MgAgLa4HgSn (Pmmm)

This crystal was built from Mg2La4HgSn (Pmmm; itself made from MgLa2Al by substitution) by replacing 50% of the Mg by Ag in an ordered pattern.

Method
We optimised the atoms and lattice with plane-wave r2SCAN in our DFT code, keeping the symmetry. For comparison we relaxed it with the hybrid HSE06 (our DFT code), PBEsol (our DFT code) and the machine-learned potential PET-OMAD-S.

Computing times, on virtual CPUs of a shared AMD EPYC server
Method | k-points | One run
r2SCAN (our DFT code) | 9×5×5 | 2.4 min on 1 CPU
PBEsol (our DFT code) | 9×5×5 | 66 s on 1 CPU
r2SCAN+D3(BJ) (our DFT code) | 9×5×5 | 65 s on 1 CPU
OFR2 (VASP) | 9×5×5 | not given
HSE06 (our DFT code) | 7×4×4 | 3.4 min on 4 CPUs
HISS (our DFT code) | 7×4×4 | 2.8 min on 4 CPUs
PET-OMAD-S | n/a | under 1 s on 1 CPU
One run is the wall time to compute the 8-atom cell from scratch, at fixed geometry with those k-points, plus any analysis of its bands, orbitals and charges, which differs between methods.

HSE06 tends to make a metal's bands too wide and its moments too large, so a GGA is often nearer to measurement. The density of states is a broadened average over interpolated bands, and can be 20% or more from the value at the Fermi level itself.

Structure
The crystal is orthorhombic, Pmmm (No. 47), with a = 4.193 Å, b = 7.534 Å, c = 7.601 Å. Its sites are Ag 1c (0, 0, 1/2); Mg 1g (0, 1/2, 1/2); Sn 1a (0, 0, 0); La 4v (1/2, 0.240, 0.245); Hg 1e (0, 1/2, 0).

Properties
Property | r2SCAN | HSE06 | PBEsol | PET-OMAD-S
Formation energy (eV/atom) | −0.447 | −0.470 | −0.406 | −0.536
Volume per atom (Å³) | 30.01 | 30.20 | 28.44 | 28.27
Bulk modulus (GPa) | n/a | 46 | 49 | 47
Density of states within 0.4 eV of E_F (states/eV per atom) | 0.91 | 0.77 | 0.99 | n/a
Shear modulus (GPa) | n/a | 21 | 18 | 15
Debye temperature from elasticity (K) | n/a | 185 | 173 | 156

It has no band gap in r2SCAN, and the states at the Fermi level are mainly La d. It has none in HSE06 or HISS either. WC in the program GPAW has no result, as it didn't converge within the allowed steps.

Stability
At 0 K, r2SCAN finds a vibration that is very soft or unstable, though HSE06 finds no imaginary vibration at the zone centre.